Computed properties of NiAuIn3 (P2/m)

NiAuIn3 was built from Pd2In3 (P-3m1) by making a 1 + 1 superlattice of Pd and Au (11-20) planes, then replacing Pd by Ni.

Method
VASP relaxed the cell in r2SCAN, with PBE PAW potentials (Ni, In_d, Au), a 500 eV cutoff, Gaussian smearing of 0.1 eV. A copy was also relaxed with PBEsol (GPAW) and the machine-learned potential MACE-MPA-0.

Computing times, on virtual CPUs of a shared AMD EPYC server
Method | k-points | One run
r2SCAN (VASP) | 7×6×4 | not given
PBEsol (GPAW) | 7×6×4 | 2.6 min on 8 CPUs
MACE-MPA-0 | n/a | under 1 s on 1 CPU
One run is the wall time to compute the 10-atom cell from scratch, at fixed geometry with those k-points, plus any analysis of its bands, orbitals and charges, which differs between methods.

The properties listed below are for a state with no moment on Ni. The density of states is a broadened average over interpolated bands, and can be 20% or more from the value at the Fermi level itself.

Structure
The crystal is monoclinic (P2/m). Its primitive cell in fractional coordinates:
a, b, c = 4.51, 5.549, 7.993 Å; α, β, γ = 92.18°, 90°, 90°
Au 0 0.8018 0.6631
Au 0 0.1982 0.3369
Ni 0.5 0.8602 0.1615
Ni 0.5 0.1398 0.8385
In 0 0 0
In 0.5 0 0.5
In 0 0.3176 0.6917
In 0.5 0.3619 0.1523
In 0 0.6824 0.3083
In 0.5 0.6381 0.8477

Properties
Property | r2SCAN | PBEsol | MACE-MPA-0
Formation energy (eV/atom) | −0.175 | −0.162 | −0.130
Volume per atom (Å³) | 19.99 | 19.53 | 20.78
Bulk modulus (GPa) | n/a | n/a | 70
Density of states at E_F (states/eV per atom) | 0.31 | 0.32 | n/a

It has no band gap in r2SCAN, and the states at the Fermi level are mainly Ni d and In p.

Stability
At 0 K, MACE-MPA-0 finds no imaginary vibration in a supercell of 80 atoms.